Relaxed structures: AgGaO2

The crystal structure of AgGaO2 was changed from I-42d to P63/mmc or R3m. The composition was held, and the atoms and the lattice relaxed within each structure's symmetry.

AgGaO2 (R3m), unstable to distortion according to a learned potential, relaxed in PBEsol (VASP):
{"group": "R3m", "cell": {"a": 2.96, "c": 18.271}, "sites": [["Ag", "3a", 0, 0, 0.8401], ["Ga", "3a", 0, 0, 0.0021], ["O", "3a", 0, 0, 0.2759], ["O", "3a", 0, 0, 0.7228]]}
